Relaxed structures: Sr2HfTiO6

Biaxial strain was applied to Sr2HfTiO6 in the (001) plane. Positive strain is tensile. The atoms and the rest of the lattice relaxed, so that the only stress is the imposed one.

Sr2HfTiO6 (P4/mmm), -2% biaxial strain in the (001) plane, relaxed in PBEsol (VASP):
{"group": "P4/mmm", "cell": {"a": 5.527, "c": 4.061}, "sites": [["Hf", "1a", 0, 0, 0], ["O", "1b", 0, 0, 0.5], ["O", "1d", 0.5, 0.5, 0.5], ["O", "4j", 0.257, 0.257, 0], ["Sr", "2e", 0, 0.5, 0.5], ["Ti", "1c", 0.5, 0.5, 0]]}

Sr2HfTiO6 (P4/mmm), -1% biaxial strain in the (001) plane, relaxed in PBEsol (VASP):
{"group": "P4/mmm", "cell": {"a": 5.584, "c": 4.039}, "sites": [["Hf", "1a", 0, 0, 0], ["O", "1b", 0, 0, 0.5], ["O", "1d", 0.5, 0.5, 0.5], ["O", "4j", 0.2568, 0.2568, 0], ["Sr", "2e", 0, 0.5, 0.5], ["Ti", "1c", 0.5, 0.5, 0]]}

Sr2HfTiO6 (P4/mmm), +1% biaxial strain in the (001) plane, relaxed in PBEsol (VASP):
{"group": "P4/mmm", "cell": {"a": 5.696, "c": 4.0}, "sites": [["Hf", "1a", 0, 0, 0], ["O", "1b", 0, 0, 0.5], ["O", "1d", 0.5, 0.5, 0.5], ["O", "4j", 0.2565, 0.2565, 0], ["Sr", "2e", 0, 0.5, 0.5], ["Ti", "1c", 0.5, 0.5, 0]]}

Sr2HfTiO6 (P4/mmm), +2% biaxial strain in the (001) plane, relaxed in PBEsol (VASP):
{"group": "P4/mmm", "cell": {"a": 5.753, "c": 3.982}, "sites": [["Hf", "1a", 0, 0, 0], ["O", "1b", 0, 0, 0.5], ["O", "1d", 0.5, 0.5, 0.5], ["O", "4j", 0.2563, 0.2563, 0], ["Sr", "2e", 0, 0.5, 0.5], ["Ti", "1c", 0.5, 0.5, 0]]}

Sr2HfTiO6 (P4/mmm), +2% biaxial strain in the (001) plane, other dimensions held, relaxed in PBEsol (VASP):
{"group": "P4/mmm", "cell": {"a": 5.753, "c": 4.019}, "sites": [["Hf", "1a", 0, 0, 0], ["O", "1b", 0, 0, 0.5], ["O", "1d", 0.5, 0.5, 0.5], ["O", "4j", 0.2563, 0.2563, 0], ["Sr", "2e", 0, 0.5, 0.5], ["Ti", "1c", 0.5, 0.5, 0]]}
